Relaxed structures: AgInBi

Films of AgInBi with (100) faces were cut to different thicknesses. Each has the bulk's composition, and bare surfaces. Indices refer to the conventional cell of the ordered crystal (Imm2). The in-plane lattice was held at the bulk's, and all atoms relaxed.

AgInBi (Imm2), relaxed in PBEsol (VASP):
{"group": "Imm2", "cell": {"a": 3.206, "b": 4.233, "c": 10.647}, "sites": [["Ag", "2a", 0, 0, 0.3434], ["Bi", "2a", 0, 0, 0.6763], ["In", "2a", 0, 0, 0.9802]]}

The (100) surface of AgInBi (Imm2), 4.8 Å film, relaxed in PBEsol (VASP):
9
Lattice="4.2338 0 0 0 10.6458 0 0 0 16.1984" pbc="T T F"
In 2.117 5.512 6.407
Bi 2.117 8.854 6.604
Ag 2.117 1.589 6.755
In 0 0.129 8.099
Bi 0 3.564 8.099
Ag 0 6.982 8.099
Ag 2.117 1.589 9.444
Bi 2.117 8.854 9.594
In 2.117 5.512 9.791

The (100) surface of AgInBi (Imm2), 6.4 Å film, relaxed in PBEsol (VASP):
12
Lattice="4.2338 0 0 0 10.6458 0 0 0 17.7976" pbc="T T F"
In 2.117 5.7 5.83
Ag 2.117 1.602 7.38
Bi 0 3.61 7.377
Bi 2.117 8.774 7.362
Ag 0 6.735 7.565
In 0 0.193 8.578
In 2.117 5.516 9.219
Ag 2.117 1.412 10.233
Bi 0 3.451 10.436
Ag 0 6.925 10.418
Bi 2.117 8.933 10.421
In 0 0.377 11.968

The (100) surface of AgInBi (Imm2), 8.0 Å film, relaxed in PBEsol (VASP):
15
Lattice="4.2338 0 0 0 10.6458 0 0 0 19.3968" pbc="T T F"
In 2.117 5.878 6.067
Bi 2.117 8.783 6.494
Bi 0 4.06 7.266
In 0 0.257 7.788
Ag 0 7.032 7.795
Ag 2.117 2.255 8.207
Ag 2.117 0.015 9.698
In 2.117 4.741 9.698
Bi 2.117 7.912 9.698
Ag 2.117 2.255 11.19
In 0 0.257 11.609
Ag 0 7.032 11.602
Bi 0 4.06 12.131
Bi 2.117 8.783 12.903
In 2.117 5.878 13.33
